Orthorhombic MgFeS2O8 from first principles

This crystal was modelled from FeSO4 (Cmcm) by making a 2 + 2 superlattice of Fe and Mg (001) planes (on the ordered crystal's own axes).

How was it computed?
VASP relaxed the cell in PBE, with PBE PAW potentials (O, Mg, S, Fe), a 520 eV cutoff, Gaussian smearing of 0.02 eV. That geometry also served for local-orbital PBEsol+U (SIESTA; U = 4 eV on Fe 3d). A copy was also relaxed with the machine-learned potential MACE-MPA-0.

Computing times, on virtual CPUs of a shared server
Method | k-points | One run
PBE (VASP) | 5×5×2 | not given
PBEsol+U (SIESTA) | 5×5×2 | 4.3 min on 4 CPUs
MACE-MPA-0 | n/a | under 1 s on 1 CPU
One run is the wall time to compute the 24-atom cell from scratch, at fixed geometry with those k-points, plus any analysis of its bands, orbitals and charges, which differs between methods.

The formation energy's elemental references include the S8 molecule. Bulk MgFeS2O8 (2 + 2 superlattice) was computed with parallel spins. At its relaxed geometry under PBE, one antiparallel start ends within 15 meV per magnetic atom, so the true order is left open.

Where are the atoms?
Orthorhombic, Amm2 (No. 38), with a = 13.316 Å, b = 5.258 Å, c = 8.053 Å
O 4e (1/2, 0.267, 0.037), 4d (0, 0.266, 0.054), 8f (0.2559, 0.233, 0.455), 4c (0.4084, 0, 0.748), 4c (0.0924, 0, 0.763), 4c (0.3430, 0, 0.239), 4c (0.1592, 0, 0.250)
S 4c (0.2541, 0, 0.346), 2b (1/2, 0, 0.647), 2a (0, 0, 0.662)
Mg 4c (0.3763, 0, 0.994)
Fe 4c (0.1267, 0, 0.006)

What is known of its stability?
At 0 K, MACE-MPA-0 finds no imaginary vibration at the zone centre.

What does the calculation predict?
Property | PBE | PBEsol+U | MACE-MPA-0
Band gap (eV) | 0.22 | 2.83 | n/a
Formation energy (eV/atom) | −1.596 | n/a | n/a
Spin moment per atom (μB) | 0.33 | 0.33 | n/a
Volume per atom (Å³) | 11.75 | n/a | 11.99

The PBE gap is so narrow that the bands may be crossed or inverted.